Relaxed structures: AuGa

Films of AuGa with (001) faces were cut to different thicknesses. Each has the bulk's composition, and bare surfaces. The in-plane lattice was held at the bulk's, and all atoms relaxed.

AuGa (Pnma), relaxed in PBEsol (GPAW):
{"group": "Pnma", "cell": {"a": 6.077, "b": 3.642, "c": 6.341}, "sites": [["Au", "4c", 0.0084, 0.25, 0.8141], ["Ga", "4c", 0.1769, 0.25, 0.4235]]}

The (001) surface of AuGa (Pnma), 6.3 Å film, relaxed in PBEsol (GPAW):
8
Lattice="6.077 0 0 0 3.6419 0 0 0 18.3699" pbc="T T F"
Ga 4.557 2.731 6.658
Au 0.093 0.91 7.518
Au 2.945 0.91 7.521
Ga 1.517 2.731 8.724
Ga 4.56 0.91 9.646
Au 3.132 2.731 10.849
Au 5.984 2.731 10.852
Ga 1.52 0.91 11.712

The (001) surface of AuGa (Pnma), 9.5 Å film, relaxed in PBEsol (GPAW):
12
Lattice="6.077 0 0 0 3.6419 0 0 0 21.5401" pbc="T T F"
Ga 4.641 2.731 6.535
Au 0.169 0.91 7.392
Au 3.035 0.91 7.39
Ga 1.603 2.731 8.598
Ga 4.638 0.91 9.553
Au 0.082 2.731 10.769
Au 3.12 2.731 10.771
Ga 1.6 0.91 11.987
Ga 4.641 2.731 12.942
Au 3.207 0.91 14.148
Au 6.074 0.91 14.15
Ga 1.603 2.731 15.005

The (001) surface of AuGa (Pnma), 12.7 Å film, relaxed in PBEsol (GPAW):
16
Lattice="6.077 0 0 0 3.6419 0 0 0 24.7104" pbc="T T F"
Ga 4.783 2.731 6.691
Au 3.007 0.91 7.218
Au 0.111 0.91 7.894
Ga 1.887 2.731 8.643
Ga 4.208 0.91 9.65
Au 6.026 2.731 10.411
Au 2.973 2.731 11.095
Ga 1.128 0.91 11.88
Ga 4.949 2.731 12.831
Au 3.104 0.91 13.616
Au 0.051 0.91 14.299
Ga 1.869 2.731 15.06
Ga 4.19 0.91 16.067
Au 5.966 2.731 16.817
Au 3.07 2.731 17.492
Ga 1.294 0.91 18.02
